Relaxed structures: Si3As4

One point defect at a time was put into Si3As4: Si vacancy; As-on-Si antisite; H interstitial. The perfect cell has 28 atoms. Its lattice was held, and the atoms relaxed.

A neutral Si vacancy in Si3As4 (P-43m), 28-atom cell, relaxed in LDA (GPAW):
{"group": "I-42m", "cell": {"a": 10.509, "c": 10.509}, "sites": [["As", "8i", 0.0866, 0.0866, 0.8757], ["As", "8i", 0.1467, 0.1467, 0.4042], ["As", "16j", 0.1379, 0.3541, 0.1102], ["Si", "2b", 0, 0, 0.5], ["Si", "4c", 0, 0.5, 0], ["Si", "16j", 0.003, 0.2471, 0.2597]]}

A neutral As-on-Si antisite in Si3As4 (P-43m), 28-atom cell, relaxed in LDA (GPAW):
{"group": "I-42m", "cell": {"a": 10.509, "c": 10.509}, "sites": [["As", "2a", 0, 0, 0], ["As", "8i", 0.1409, 0.1409, 0.3877], ["As", "8i", 0.15, 0.15, 0.8898], ["As", "16j", 0.1407, 0.3593, 0.1091], ["Si", "2b", 0, 0, 0.5], ["Si", "4c", 0, 0.5, 0], ["Si", "16j", 0.0012, 0.2516, 0.7506]]}

A neutral H interstitial in Si3As4 (P-43m), 28-atom cell, relaxed in LDA (GPAW):
29
Lattice="5.2543 5.2543 5.2543 -5.2543 5.2543 -5.2543 -5.2543 -5.2543 5.2543" pbc="T T T"
Si -5.27 5.23 -2.695
As -1.46 3.819 -1.44
Si -5.237 2.626 -0.033
Si 0.005 2.619 0.01
Si -2.662 5.347 -0.048
Si -0.081 7.927 -0.048
As -3.745 3.802 1.415
As -1.777 7.043 1.408
As -6.696 1.453 1.454
As -1.505 1.474 1.467
H -0.386 5.652 1.476
Si -5.211 -0.031 2.603
Si -5.219 5.282 2.56
Si 0.246 5.02 2.74
As 1.443 1.466 3.676
As -1.485 3.748 3.733
As 1.518 6.751 3.733
As -3.78 -3.768 3.772
As -1.474 -1.462 3.772
As -3.807 1.472 3.814
Si -0.004 2.589 5.185
Si -2.614 5.249 5.221
Si 2.677 5.27 5.185
Si -2.607 0.007 5.264
As 1.53 3.736 6.616
As -3.592 -1.65 6.696
As -1.462 1.517 6.722
As -3.791 3.757 6.669
As -1.455 -1.432 8.93
